Relaxed structures from a DFT study of Si on O's site in HfO2 (P21/c)

They can include metastable forms and reference structures, such as a clean host or a free molecule. Learned potentials proposed many of the starting structures, and made any amorphous part.

A periodic cell (Hf24O47Si, charge +5, net moment 1 μB), relaxed in HSE06:
72
Lattice="5.9776 -5.1817 -5.2301 5.9776 5.1817 -5.2301 3.3847 0 10.4407" pbc="T T T"
O 8.48 0.89 -7.099
Hf 10.169 -0.202 -6.841
Hf 7.276 2.331 -6.331
O 8.943 -1.65 -6.003
O 10.762 1.236 -5.341
O 11.42 -1.214 -5.249
O 6.246 -1.297 -5.125
O 6.196 3.869 -5.14
O 8.049 1.556 -4.453
Hf 9.966 -2.356 -4.448
Hf 9.673 2.761 -4.153
Hf 6.779 0.152 -3.727
Hf 12.032 0.233 -3.729
O 8.49 -1.687 -3.184
O 5.319 1.288 -2.766
O 5.302 -3.899 -2.73
O 10.42 1.316 -2.741
O 10.89 -1.299 -2.552
O 5.795 3.825 -2.57
O 5.74 -1.36 -2.496
O 7.692 -4.052 -2.016
Si 8.83 -2.862 -1.982
O 7.678 0.77 -1.912
O 12.794 0.936 -1.888
O 2.513 0.906 -1.779
Hf 14.483 -0.207 -1.584
Hf 4.172 -0.244 -1.512
Hf 9.457 -0.06 -1.495
Hf 6.52 2.316 -1.19
Hf 6.184 -2.79 -1.037
O 8.16 -1.768 -0.878
O 3 -1.744 -0.781
O 8.157 3.455 -0.849
O 9.718 -3.617 -0.572
O 4.921 1.246 -0.177
O 10.023 1.342 -0.134
O 5.303 -1.281 0.104
O 10.421 -1.196 0.083
O 7.175 -3.477 0.69
O 7.195 1.701 0.719
O 12.345 1.695 0.73
Hf 8.89 -2.364 1.095
Hf 8.895 2.817 1.078
Hf 0.802 0.094 1.459
Hf 6.042 0.189 1.46
Hf 11.126 0.242 1.498
O 7.686 -0.878 1.732
O 2.54 -0.897 1.816
O 12.793 -0.932 1.795
O 7.711 4.283 1.811
O 9.576 -3.861 2.379
O 4.108 1.448 2.371
O 9.52 1.336 2.47
O 4.904 -1.321 2.687
O 9.974 -1.313 2.691
O 10.048 3.837 2.705
O 6.638 0.895 3.311
Hf 3.39 -0.358 3.659
Hf 8.436 -0.179 3.655
Hf 10.647 -2.758 4.027
Hf 5.657 -2.783 4.111
Hf 5.688 2.479 4.106
O 7.308 -1.673 4.422
O 7.315 3.515 4.427
O 9.264 -3.937 5.097
O 9.064 1.219 5.096
O 4.464 -1.128 5.312
O 6.196 1.713 5.952
Hf 8.051 -2.396 6.288
Hf 8.005 2.767 6.293
Hf 5.216 0.142 6.808
O 6.869 -0.912 7.056

A periodic cell (Hf24O47Si, charge +4), relaxed in HSE06:
72
Lattice="5.9776 -5.1817 -5.2301 5.9776 5.1817 -5.2301 3.3847 0 10.4407" pbc="T T T"
O 8.449 0.847 -7.046
Hf 10.153 -0.22 -6.805
Hf 7.29 2.351 -6.308
O 9.02 -1.772 -6.049
O 10.734 1.253 -5.298
O 11.415 -1.191 -5.223
O 6.237 -1.273 -5.116
O 6.184 3.885 -5.13
Hf 9.93 -2.211 -4.277
O 7.94 1.792 -4.346
Hf 9.668 2.795 -4.103
O 8.015 -3.276 -3.93
Hf 6.865 0.177 -3.697
Hf 12.039 0.229 -3.708
O 8.711 -0.725 -3.551
O 5.292 1.319 -2.691
O 10.434 1.344 -2.699
O 5.389 -3.896 -2.643
O 10.992 -1.316 -2.572
O 5.741 -1.343 -2.5
O 5.805 3.833 -2.534
Si 8.439 -3.379 -2.312
O 12.79 0.902 -1.872
O 7.586 0.733 -1.739
O 2.432 0.856 -1.701
Hf 9.399 -0.151 -1.618
Hf 4.153 -0.182 -1.518
Hf 14.453 -0.237 -1.539
O 8.242 -2.066 -1.317
Hf 6.45 2.319 -1.108
Hf 6.137 -2.741 -1.001
O 3.037 -1.75 -0.775
O 8.164 3.4 -0.82
O 10.015 1.226 -0.114
O 10.339 -1.305 0.047
O 4.845 1.271 -0.049
O 5.309 -1.255 0.116
O 7.183 -3.46 0.642
O 7.144 1.739 0.815
O 12.356 1.656 0.788
Hf 8.923 -2.482 1.088
Hf 8.891 2.757 1.117
Hf 0.802 0.055 1.499
Hf 6.065 0.173 1.5
Hf 11.101 0.194 1.502
O 7.728 -0.895 1.655
O 12.822 -0.899 1.788
O 7.77 4.333 1.776
O 2.595 -0.806 1.881
O 9.538 -3.836 2.51
O 9.523 1.299 2.493
O 4.122 1.512 2.638
O 9.993 -1.354 2.7
O 4.942 -1.337 2.728
O 10.03 3.821 2.737
O 6.626 0.828 3.373
Hf 8.44 -0.199 3.681
Hf 3.472 -0.433 3.817
Hf 10.626 -2.744 4.096
Hf 5.633 -2.848 4.166
Hf 5.585 2.402 4.19
O 7.323 -1.726 4.424
O 7.276 3.447 4.413
O 9.227 -3.947 5.146
O 3.974 1.161 5.146
O 9.075 1.217 5.099
O 4.532 -1.343 5.387
O 6.266 1.72 6.051
Hf 8.041 -2.374 6.31
Hf 8.011 2.747 6.308
Hf 5.131 0.167 6.79
O 6.847 -0.875 7.048

A periodic cell (Hf24O47Si, charge +3, net moment 1 μB), relaxed in HSE06:
72
Lattice="5.9776 -5.1817 -5.2301 5.9776 5.1817 -5.2301 3.3847 0 10.4407" pbc="T T T"
O 8.447 0.898 -7.05
Hf 10.092 -0.14 -6.764
Hf 7.309 -2.77 -6.346
Hf 7.264 2.391 -6.304
O 9.082 -1.717 -6.038
O 10.717 1.296 -5.305
O 11.474 -1.247 -5.174
O 6.241 -1.257 -5.127
O 6.184 3.922 -5.101
O 8.062 -3.421 -4.391
O 7.982 1.769 -4.389
Hf 9.766 -2.35 -4.154
Hf 9.722 2.794 -4.133
Hf 6.866 0.197 -3.721
Hf 11.973 0.287 -3.672
O 8.616 -0.827 -3.469
O 5.494 -3.839 -2.703
O 5.292 1.409 -2.74
O 10.382 1.352 -2.684
O 10.906 -1.332 -2.559
O 5.752 -1.306 -2.504
O 6.044 4.027 -2.296
O 7.601 0.794 -1.788
O 12.71 0.836 -1.796
O 2.479 0.888 -1.829
Hf 14.44 -0.193 -1.575
Hf 4.15 -0.241 -1.55
Hf 9.351 -0.235 -1.547
Hf 6.375 2.168 -1.091
Hf 6.371 -2.731 -1.008
Si 6.923 4.832 -1.042
O 8.203 -1.872 -0.921
O 2.993 -1.698 -0.779
O 8.045 3.603 -0.817
O 4.851 1.219 -0.114
O 9.968 1.265 -0.103
O 5.343 -1.267 0.08
O 10.482 -1.25 0.065
O 7.196 1.722 0.766
O 12.327 1.703 0.803
O 7.091 -3.288 0.916
Hf 8.91 -2.386 1.06
Hf 8.914 2.795 1.122
Hf 0.923 0.222 1.366
Hf 6.066 0.19 1.498
Hf 11.109 0.215 1.486
O 7.8 -0.808 1.736
O 7.739 4.365 1.743
O 2.649 -0.787 1.839
O 12.945 -0.842 1.798
O 9.542 -3.836 2.465
O 4.446 1.336 2.478
O 9.553 1.348 2.487
O 5 -1.359 2.688
O 10.074 -1.324 2.694
O 10.026 3.852 2.705
O 6.72 0.836 3.398
Hf 3.612 -0.193 3.623
Hf 8.467 -0.218 3.672
Hf 5.572 2.399 4.089
Hf 5.603 -2.832 4.161
O 7.307 3.425 4.342
O 7.317 -1.736 4.405
O 9.149 -3.912 5.059
O 3.993 1.241 5.079
O 9.094 1.243 5.088
O 4.461 -1.283 5.291
O 6.272 1.731 5.987
Hf 7.959 2.751 6.211
Hf 8.057 -2.365 6.292
Hf 5.12 0.207 6.734
O 6.839 -0.874 7.005

A periodic cell (Hf24O47Si, charge +2), relaxed in HSE06:
72
Lattice="5.9776 -5.1817 -5.2301 5.9776 5.1817 -5.2301 3.3847 0 10.4407" pbc="T T T"
O 8.488 0.89 -7.049
Hf 10.161 -0.175 -6.706
Hf 7.297 -2.772 -6.353
Hf 7.295 2.379 -6.315
O 9.008 -1.699 -6.038
O 10.677 1.324 -5.309
O 11.259 -1.341 -5.083
O 6.233 -1.248 -5.116
O 6.19 3.909 -5.116
O 8.044 -3.44 -4.431
O 7.984 1.77 -4.4
Hf 9.725 -2.338 -4.127
Hf 9.742 2.783 -4.13
Hf 11.984 0.235 -3.782
Hf 6.856 0.227 -3.701
O 8.578 -0.822 -3.436
O 5.518 -3.831 -2.701
O 10.39 1.334 -2.707
O 5.298 1.453 -2.73
O 5.755 -1.288 -2.496
O 10.883 -1.322 -2.521
O 6.068 4.062 -2.267
O 12.716 0.822 -1.844
O 2.481 0.89 -1.844
O 7.599 0.862 -1.781
Hf 14.437 -0.191 -1.592
Hf 4.159 -0.228 -1.546
Hf 9.345 -0.204 -1.54
Hf 6.367 2.26 -1.057
Si 7.053 5.014 -1.145
Hf 6.371 -2.724 -0.996
O 8.197 -1.829 -0.9
O 3.006 -1.695 -0.802
O 8.072 3.667 -0.81
O 4.863 1.209 -0.121
O 9.988 1.279 -0.113
O 5.347 -1.26 0.079
O 10.491 -1.241 0.083
O 7.211 1.749 0.768
O 12.347 1.693 0.782
O 7.087 -3.261 0.929
Hf 8.905 -2.374 1.056
Hf 8.947 2.809 1.097
Hf 0.95 0.207 1.357
Hf 6.076 0.208 1.478
Hf 11.15 0.213 1.507
O 7.811 -0.782 1.728
O 7.748 4.344 1.735
O 12.973 -0.851 1.822
O 2.69 -0.796 1.784
O 9.543 -3.839 2.446
O 4.464 1.34 2.463
O 9.578 1.352 2.479
O 5.038 -1.377 2.661
O 10.062 -1.321 2.694
O 10.04 3.852 2.69
O 6.722 0.844 3.394
Hf 3.652 -0.198 3.594
Hf 8.469 -0.212 3.671
Hf 5.629 -2.856 4.122
Hf 5.564 2.413 4.086
O 7.302 3.437 4.341
O 7.335 -1.745 4.387
O 9.13 -3.918 5.051
O 3.995 1.246 5.063
O 9.097 1.246 5.082
O 4.504 -1.278 5.278
O 6.279 1.738 5.981
Hf 7.969 2.762 6.204
Hf 8.072 -2.369 6.294
Hf 5.133 0.212 6.72
O 6.856 -0.863 6.987

A periodic cell (Hf24O47Si, charge +1, net moment 1 μB), relaxed in HSE06:
72
Lattice="5.9776 -5.1817 -5.2301 5.9776 5.1817 -5.2301 3.3847 0 10.4407" pbc="T T T"
O 8.485 0.875 -7.037
Hf 10.216 -0.196 -6.747
Hf 7.294 -2.78 -6.331
Hf 7.303 2.378 -6.323
Si 13.263 -0.05 -6.161
O 9.007 -1.718 -6.049
O 10.689 1.314 -5.313
O 6.222 -1.25 -5.121
O 11.251 -1.336 -5.114
O 6.239 3.938 -5.137
O 8.01 -3.437 -4.381
O 7.978 1.785 -4.377
Hf 9.725 -2.351 -4.137
Hf 9.739 2.792 -4.127
Hf 11.985 0.23 -3.774
Hf 6.856 0.213 -3.713
O 8.585 -0.826 -3.443
O 5.404 -3.832 -2.723
O 5.27 1.326 -2.739
O 10.377 1.328 -2.71
O 5.758 -1.325 -2.51
O 10.892 -1.321 -2.523
O 5.829 3.821 -2.503
O 7.576 0.832 -1.781
O 12.723 0.818 -1.839
O 2.469 0.872 -1.819
Hf 4.168 -0.227 -1.552
Hf 14.465 -0.195 -1.586
Hf 9.334 -0.211 -1.545
Hf 6.34 2.278 -1.115
Hf 6.337 -2.728 -1.02
O 8.183 -1.849 -0.907
O 8.042 3.571 -0.902
O 3.024 -1.716 -0.801
O 4.843 1.218 -0.125
O 9.969 1.287 -0.131
O 5.349 -1.247 0.06
O 10.472 -1.224 0.079
O 12.311 1.713 0.774
O 7.193 1.766 0.756
O 7.049 -3.214 0.958
Hf 8.892 -2.374 1.052
Hf 8.937 2.802 1.076
Hf 0.925 0.181 1.457
Hf 6.084 0.225 1.459
Hf 11.135 0.216 1.514
O 7.827 -0.754 1.712
O 7.74 4.318 1.749
O 2.704 -0.768 1.803
O 12.881 -0.84 1.79
O 9.542 -3.841 2.442
O 4.497 1.356 2.461
O 9.562 1.36 2.479
O 5.056 -1.394 2.638
O 10.045 -1.332 2.702
O 10.05 3.85 2.676
O 6.727 0.85 3.397
Hf 3.706 -0.151 3.614
Hf 8.472 -0.204 3.675
Hf 5.621 -2.862 4.101
Hf 5.625 2.446 4.118
O 7.325 -1.741 4.369
O 7.344 3.46 4.388
O 9.117 -3.922 5.069
O 4.091 1.293 5.08
O 9.113 1.255 5.084
O 4.495 -1.256 5.272
O 6.339 1.757 6.021
Hf 8.053 -2.381 6.282
Hf 8.046 2.814 6.287
Hf 5.158 0.237 6.72
O 6.849 -0.874 6.99

A periodic cell (Hf24O47Si), relaxed in HSE06:
72
Lattice="5.9776 -5.1817 -5.2301 5.9776 5.1817 -5.2301 3.3847 0 10.4407" pbc="T T T"
O 8.49 0.867 -7.035
Hf 10.275 -0.188 -6.773
Hf 7.311 -2.783 -6.322
Hf 7.316 2.373 -6.321
Si 13.27 0.006 -6.192
O 9.022 -1.717 -6.047
O 10.683 1.316 -5.306
O 11.283 -1.323 -5.126
O 6.224 -1.247 -5.128
O 6.246 3.939 -5.139
O 8.008 -3.428 -4.364
O 7.981 1.782 -4.368
Hf 9.739 -2.343 -4.148
Hf 9.747 2.802 -4.121
Hf 12.026 0.251 -3.775
Hf 6.861 0.201 -3.711
O 8.59 -0.835 -3.435
O 5.291 -3.824 -2.78
O 5.271 1.275 -2.747
O 10.377 1.327 -2.706
O 5.756 3.725 -2.574
O 5.774 -1.356 -2.512
O 10.897 -1.318 -2.528
O 7.578 0.822 -1.779
O 12.727 0.805 -1.813
O 2.48 0.869 -1.814
Hf 4.191 -0.243 -1.552
Hf 14.482 -0.202 -1.567
Hf 9.338 -0.216 -1.54
Hf 6.343 2.284 -1.13
Hf 6.352 -2.785 -1.011
O 8.179 -1.848 -0.884
O 8.015 3.567 -0.927
O 3.028 -1.72 -0.799
O 4.842 1.221 -0.126
O 9.958 1.294 -0.14
O 5.35 -1.244 0.051
O 10.471 -1.219 0.079
O 12.288 1.729 0.762
O 7.186 1.767 0.754
O 6.977 -3.124 1.067
Hf 8.869 -2.381 1.057
Hf 8.927 2.805 1.067
Hf 0.916 0.183 1.506
Hf 6.076 0.221 1.459
Hf 11.143 0.218 1.516
O 7.846 -0.72 1.7
O 2.704 -0.759 1.804
O 12.858 -0.85 1.773
O 7.74 4.296 1.785
O 9.542 -3.852 2.439
O 4.499 1.364 2.463
O 9.563 1.366 2.477
O 5.047 -1.385 2.642
O 10.039 -1.346 2.702
O 10.061 3.847 2.678
O 6.734 0.858 3.392
Hf 3.69 -0.121 3.649
Hf 8.478 -0.201 3.666
Hf 5.616 -2.86 4.083
Hf 5.632 2.453 4.116
O 7.318 -1.731 4.348
O 7.349 3.458 4.393
O 9.12 -3.91 5.06
O 4.127 1.316 5.09
O 9.122 1.251 5.08
O 4.485 -1.247 5.278
O 6.351 1.74 6.021
Hf 8.047 -2.381 6.27
Hf 8.052 2.8 6.28
Hf 5.163 0.238 6.727
O 6.849 -0.881 6.995

A periodic cell (Hf24O47Si, charge -1, net moment 1 μB), relaxed in HSE06:
72
Lattice="5.9776 -5.1817 -5.2301 5.9776 5.1817 -5.2301 3.3847 0 10.4407" pbc="T T T"
O 8.484 0.866 -7.032
Hf 10.277 -0.177 -6.758
Hf 7.295 -2.77 -6.319
Hf 7.324 2.384 -6.328
O 9.01 -1.704 -6.051
O 10.652 1.347 -5.317
O 11.262 -1.306 -5.121
O 6.219 -1.24 -5.136
O 6.237 3.942 -5.133
O 8.008 -3.421 -4.385
O 7.971 1.8 -4.362
Hf 9.751 -2.364 -4.151
Hf 9.742 2.801 -4.106
Hf 12.048 0.226 -3.814
Hf 6.86 0.212 -3.714
O 8.588 -0.842 -3.452
O 5.253 -3.785 -2.782
O 5.294 1.324 -2.744
O 10.383 1.296 -2.717
O 5.778 3.77 -2.563
O 10.893 -1.353 -2.528
O 5.742 -1.291 -2.543
O 7.543 0.749 -1.772
O 12.733 0.792 -1.831
O 2.469 0.89 -1.809
Hf 14.478 -0.22 -1.565
Hf 4.181 -0.166 -1.544
Hf 9.339 -0.235 -1.549
Hf 6.257 -2.655 -1.053
Hf 6.482 2.355 -1.121
Si 7.282 -4.911 -1.004
O 8.372 3.165 -0.975
O 8.141 -1.8 -0.868
O 3.039 -1.705 -0.818
O 10.024 1.204 -0.115
O 4.871 1.279 -0.136
O 10.465 -1.27 0.083
O 5.293 -1.173 0.096
O 12.299 1.721 0.767
O 7.164 1.784 0.803
O 6.972 -3.143 1.039
Hf 8.842 -2.382 1.049
Hf 8.936 2.786 1.026
Hf 0.921 0.206 1.522
Hf 6.039 0.242 1.485
Hf 11.14 0.199 1.514
O 7.82 -0.725 1.71
O 2.695 -0.758 1.78
O 12.867 -0.849 1.781
O 7.756 4.273 1.786
O 9.528 -3.846 2.447
O 4.468 1.321 2.485
O 9.571 1.352 2.474
O 5.049 -1.42 2.647
O 10.032 -1.342 2.695
O 10.073 3.854 2.691
O 6.733 0.849 3.416
Hf 3.622 -0.241 3.696
Hf 8.475 -0.196 3.66
Hf 5.613 -2.888 4.078
Hf 5.603 2.416 4.126
O 7.324 -1.75 4.332
O 7.327 3.451 4.397
O 9.116 -3.911 5.065
O 4.09 1.272 5.096
O 9.119 1.258 5.074
O 4.567 -1.264 5.314
O 6.338 1.746 6.033
Hf 8.022 -2.362 6.259
Hf 8.054 2.809 6.288
Hf 5.145 0.238 6.727
O 6.85 -0.846 6.993

A periodic cell (Hf24O47Si, charge -2), relaxed in HSE06:
72
Lattice="5.9776 -5.1817 -5.2301 5.9776 5.1817 -5.2301 3.3847 0 10.4407" pbc="T T T"
O 8.483 0.897 -7.071
Hf 10.152 -0.246 -6.738
Hf 7.292 -2.803 -6.365
Hf 7.295 2.379 -6.352
O 9.007 -1.731 -6.009
O 10.691 1.229 -5.317
O 11.336 -1.264 -5.125
O 6.216 3.962 -5.125
O 6.223 -1.306 -5.049
O 8.205 -3.721 -4.707
O 7.994 1.756 -4.479
Hf 9.747 -2.486 -4.105
Hf 9.701 2.765 -4.096
Hf 6.928 -4.871 -3.653
Hf 6.86 0.249 -3.724
Hf 11.905 0.152 -3.693
O 8.613 -0.775 -3.527
O 5.297 1.397 -2.774
O 5.284 -3.846 -2.661
O 10.379 1.271 -2.705
O 10.942 -1.364 -2.519
O 5.688 -1.225 -2.474
O 5.806 3.919 -2.495
O 2.517 0.965 -1.954
Si 8.341 -3.235 -1.919
O 7.669 1.025 -1.949
O 12.74 0.833 -1.823
Hf 9.196 -0.335 -1.552
Hf 14.464 -0.201 -1.554
Hf 4.149 -0.139 -1.511
Hf 11.558 2.271 -1.083
Hf 6.455 2.423 -1.136
Hf 6.152 -2.652 -1.02
O 2.989 -1.676 -0.805
O 8.167 3.563 -0.784
O 7.643 -1.017 -0.369
O 4.95 1.293 -0.222
O 9.983 1.171 -0.139
O 10.384 -1.362 0.065
O 5.147 -1.204 0.179
O 7.262 1.713 0.723
O 6.962 -3.435 0.827
Hf 8.749 -2.511 0.808
O 12.315 1.633 0.797
Hf 8.919 2.821 1.071
Hf 6.284 0.094 1.396
Hf 11.063 0.15 1.502
O 12.815 -0.91 1.797
O 7.728 4.314 1.792
O 2.56 -0.935 1.903
O 7.806 -1.107 2.013
O 4.755 1.175 2.338
O 9.52 -3.819 2.43
O 9.56 1.343 2.46
O 5.004 -1.459 2.707
O 10.035 3.872 2.703
O 10.165 -1.253 2.812
O 6.899 0.855 3.353
Hf 3.543 -0.345 3.661
Hf 8.512 -0.296 3.745
Hf 5.614 2.303 4.044
O 7.301 3.463 4.37
O 7.272 -1.74 4.502
O 9.131 -3.903 5.121
O 4.184 1.089 5.107
O 9.144 1.245 5.084
O 4.552 -1.371 5.352
O 6.396 1.687 5.942
Hf 8 -2.387 6.333
Hf 8.045 2.838 6.264
Hf 5.164 0.218 6.711
O 6.818 -0.906 7.044

A periodic cell (Hf24O47Si, charge -3, net moment 1 μB), relaxed in HSE06:
72
Lattice="5.9776 -5.1817 -5.2301 5.9776 5.1817 -5.2301 3.3847 0 10.4407" pbc="T T T"
O 8.488 0.903 -7.06
Hf 10.179 -0.239 -6.74
Hf 7.297 -2.804 -6.363
Hf 7.291 2.383 -6.342
O 9.022 -1.73 -6.015
O 10.643 1.216 -5.285
O 6.222 -1.302 -5.052
O 11.342 -1.288 -5.123
O 6.207 3.96 -5.132
O 8.2 -3.696 -4.7
O 7.985 1.76 -4.467
Hf 9.75 -2.481 -4.11
Hf 9.708 2.762 -4.098
Hf 6.856 0.242 -3.72
Hf 11.914 0.155 -3.713
Hf 6.951 -4.831 -3.553
O 8.609 -0.789 -3.524
O 5.289 1.377 -2.78
O 5.201 -3.826 -2.695
O 10.377 1.281 -2.696
O 10.968 -1.342 -2.528
O 5.689 -1.244 -2.48
O 5.788 3.878 -2.512
Si 8.355 -3.24 -1.901
O 2.521 0.957 -1.948
O 7.663 1.012 -1.948
O 12.733 0.823 -1.813
Hf 9.22 -0.339 -1.558
Hf 4.158 -0.157 -1.519
Hf 14.474 -0.19 -1.544
Hf 11.554 2.272 -1.086
Hf 6.448 2.405 -1.135
Hf 6.166 -2.719 -1.029
O 2.985 -1.676 -0.801
O 8.169 3.517 -0.778
O 7.658 -1.043 -0.41
O 4.946 1.275 -0.223
O 9.977 1.177 -0.129
O 10.42 -1.34 0.084
O 5.151 -1.22 0.165
Hf 8.737 -2.522 0.732
O 7.257 1.704 0.735
O 12.298 1.651 0.792
O 6.927 -3.383 0.885
Hf 8.919 2.815 1.073
Hf 6.27 0.083 1.404
Hf 11.067 0.153 1.515
O 12.818 -0.902 1.788
O 7.744 4.337 1.772
O 2.555 -0.947 1.92
O 7.85 -1.062 1.974
O 4.765 1.2 2.335
O 9.526 -3.812 2.429
O 9.558 1.353 2.472
O 5.025 -1.443 2.698
O 10.037 3.875 2.704
O 10.191 -1.23 2.846
O 6.886 0.845 3.367
Hf 3.524 -0.368 3.66
Hf 8.513 -0.295 3.736
Hf 5.603 2.317 4.042
O 7.305 3.457 4.355
O 7.273 -1.745 4.476
O 9.124 -3.89 5.116
O 4.168 1.097 5.104
O 9.14 1.24 5.086
O 4.55 -1.364 5.354
O 6.388 1.693 5.941
Hf 8.004 -2.386 6.324
Hf 8.052 2.844 6.259
Hf 5.161 0.228 6.713
O 6.813 -0.902 7.035

A periodic cell (Hf24O47Si, charge -4), relaxed in HSE06:
72
Lattice="5.9776 -5.1817 -5.2301 5.9776 5.1817 -5.2301 3.3847 0 10.4407" pbc="T T T"
O 8.496 0.907 -7.052
Hf 10.225 -0.223 -6.741
Hf 7.302 -2.808 -6.362
Hf 7.285 2.385 -6.335
O 9.039 -1.729 -6.023
O 10.594 1.213 -5.252
O 6.191 3.94 -5.161
O 6.223 -1.301 -5.057
O 11.34 -1.321 -5.123
O 8.18 -3.664 -4.686
O 7.969 1.764 -4.457
Hf 9.744 -2.477 -4.112
Hf 9.708 2.76 -4.098
Hf 6.846 0.236 -3.716
Hf 11.927 0.164 -3.747
O 8.601 -0.802 -3.518
Hf 6.978 -4.789 -3.435
O 5.281 1.367 -2.781
O 5.15 -3.808 -2.721
O 10.372 1.285 -2.689
O 5.697 -1.254 -2.483
O 10.987 -1.324 -2.547
O 5.788 3.847 -2.533
Si 8.39 -3.247 -1.879
O 2.526 0.943 -1.938
O 7.659 1.001 -1.949
O 12.731 0.818 -1.817
Hf 9.241 -0.345 -1.561
Hf 4.168 -0.181 -1.523
Hf 14.481 -0.184 -1.545
Hf 11.554 2.264 -1.092
Hf 6.447 2.393 -1.14
Hf 6.177 -2.763 -1.009
O 2.976 -1.675 -0.797
O 8.185 3.467 -0.78
O 7.666 -1.058 -0.444
O 4.947 1.257 -0.222
O 9.977 1.178 -0.12
O 10.453 -1.321 0.098
O 5.144 -1.223 0.169
Hf 8.733 -2.514 0.688
O 7.252 1.698 0.742
O 12.29 1.66 0.786
O 6.911 -3.342 0.927
Hf 8.922 2.808 1.074
Hf 6.255 0.084 1.409
Hf 11.08 0.156 1.531
O 7.759 4.35 1.748
O 12.829 -0.896 1.784
O 2.55 -0.955 1.94
O 7.868 -1.025 1.947
O 4.769 1.215 2.333
O 9.538 -3.81 2.422
O 9.557 1.356 2.481
O 5.024 -1.437 2.701
O 10.042 3.874 2.696
O 10.198 -1.221 2.86
O 6.872 0.843 3.376
Hf 3.51 -0.376 3.666
Hf 8.508 -0.295 3.728
Hf 5.583 2.335 4.039
O 7.294 3.463 4.344
O 7.268 -1.745 4.456
O 9.109 -3.878 5.093
O 4.16 1.098 5.098
O 9.131 1.23 5.087
O 4.55 -1.36 5.354
O 6.38 1.7 5.942
Hf 8.054 2.848 6.249
Hf 8.009 -2.387 6.313
Hf 5.162 0.233 6.714
O 6.813 -0.904 7.028

A periodic cell (Hf24O47Si, charge +6), relaxed in DD-RSH-CAM:
72
Lattice="5.9776 -5.1817 -5.2301 5.9776 5.1817 -5.2301 3.3847 0 10.4407" pbc="T T T"
O 8.458 0.883 -7.077
Hf 10.139 -0.186 -6.801
Hf 7.269 2.351 -6.322
O 8.985 -1.713 -5.948
O 6.047 -3.905 -5.277
O 10.772 1.269 -5.332
O 6.246 -1.266 -5.169
O 11.465 -1.163 -5.234
O 6.143 3.863 -5.116
O 8.035 1.574 -4.455
Hf 10.093 -2.332 -4.403
Hf 9.68 2.757 -4.166
Hf 6.733 0.183 -3.765
Hf 12.056 0.287 -3.726
O 8.386 -2.053 -3.371
O 5.311 1.293 -2.77
O 5.299 -3.91 -2.696
O 10.439 1.323 -2.724
O 10.779 -1.302 -2.569
O 5.737 -1.351 -2.522
O 5.76 3.807 -2.545
O 7.709 -4.123 -1.983
Si 8.834 -2.931 -2.037
O 7.68 0.743 -1.948
O 12.817 0.969 -1.892
O 2.504 0.923 -1.729
Hf 14.48 -0.193 -1.557
Hf 4.167 -0.242 -1.518
Hf 9.468 -0.016 -1.458
Hf 6.539 2.29 -1.193
Hf 6.197 -2.775 -1.066
O 8.204 -1.783 -0.996
O 8.174 3.419 -0.856
O 2.989 -1.734 -0.773
O 9.717 -3.614 -0.603
O 4.915 1.257 -0.176
O 10.047 1.364 -0.113
O 5.302 -1.275 0.081
O 10.418 -1.174 0.081
O 7.185 -3.449 0.662
O 7.182 1.701 0.711
O 12.392 1.68 0.723
Hf 8.894 -2.352 1.053
Hf 8.877 2.824 1.095
Hf 0.752 -0.002 1.549
Hf 6.031 0.172 1.461
Hf 11.138 0.26 1.502
O 7.689 -0.873 1.712
O 2.539 -0.881 1.803
O 12.774 -0.939 1.845
O 7.7 4.291 1.847
O 9.581 -3.823 2.384
O 4.162 1.401 2.365
O 9.53 1.355 2.472
O 4.907 -1.327 2.686
O 9.964 -1.292 2.658
O 10.026 3.864 2.731
O 6.65 0.911 3.298
Hf 8.422 -0.153 3.638
Hf 3.402 -0.378 3.673
Hf 10.638 -2.678 3.965
Hf 5.676 -2.764 4.126
Hf 5.672 2.475 4.105
O 7.321 -1.66 4.433
O 7.269 3.55 4.447
O 9.044 1.239 5.093
O 4.453 -1.122 5.34
O 6.163 1.709 5.944
Hf 8.075 -2.39 6.286
Hf 7.949 2.76 6.295
Hf 5.209 0.133 6.843
O 6.864 -0.911 7.066

A periodic cell (Hf24O47Si, charge +5, net moment 1 μB), relaxed in DD-RSH-CAM:
72
Lattice="5.9776 -5.1817 -5.2301 5.9776 5.1817 -5.2301 3.3847 0 10.4407" pbc="T T T"
O 8.486 0.903 -7.111
Hf 10.164 -0.196 -6.837
Hf 7.279 2.336 -6.331
O 8.941 -1.643 -5.991
O 10.773 1.243 -5.343
O 11.411 -1.219 -5.245
O 6.236 -1.297 -5.122
O 6.184 3.867 -5.133
O 8.05 1.552 -4.465
Hf 9.966 -2.363 -4.447
Hf 9.671 2.757 -4.154
Hf 6.774 0.157 -3.733
Hf 12.033 0.233 -3.727
O 8.504 -1.707 -3.175
O 5.327 1.289 -2.771
O 5.312 -3.902 -2.726
O 10.428 1.314 -2.74
O 5.783 3.827 -2.567
O 5.734 -1.355 -2.494
O 10.885 -1.295 -2.545
O 7.704 -4.043 -2.016
Si 8.835 -2.867 -1.986
O 7.686 0.772 -1.928
O 12.802 0.948 -1.902
O 2.521 0.919 -1.796
Hf 14.478 -0.207 -1.581
Hf 4.168 -0.242 -1.511
Hf 9.459 -0.058 -1.496
Hf 6.526 2.316 -1.193
Hf 6.191 -2.785 -1.04
O 8.17 -1.784 -0.887
O 2.991 -1.732 -0.766
O 8.152 3.459 -0.835
O 9.718 -3.607 -0.586
O 4.93 1.249 -0.179
O 10.032 1.344 -0.139
O 5.298 -1.284 0.102
O 10.413 -1.191 0.087
O 7.179 -3.485 0.68
O 7.205 1.684 0.703
O 12.354 1.686 0.716
Hf 8.887 -2.366 1.088
Hf 8.891 2.814 1.079
Hf 0.801 0.086 1.463
Hf 6.045 0.183 1.457
Hf 11.13 0.243 1.499
O 7.679 -0.888 1.74
O 2.528 -0.917 1.836
O 12.786 -0.94 1.812
O 7.703 4.272 1.825
O 9.584 -3.858 2.376
O 4.105 1.453 2.374
O 9.529 1.335 2.468
O 4.897 -1.317 2.689
O 9.964 -1.314 2.694
O 10.038 3.842 2.709
O 6.642 0.908 3.293
Hf 3.385 -0.36 3.66
Hf 8.432 -0.176 3.652
Hf 10.65 -2.753 4.026
Hf 5.662 -2.78 4.11
Hf 5.688 2.482 4.105
O 7.302 -1.661 4.434
O 7.305 3.525 4.442
O 9.276 -3.937 5.096
O 9.069 1.223 5.09
O 4.453 -1.127 5.317
O 6.198 1.701 5.938
Hf 8.051 -2.398 6.29
Hf 7.997 2.767 6.293
Hf 5.218 0.137 6.813
O 6.862 -0.924 7.07
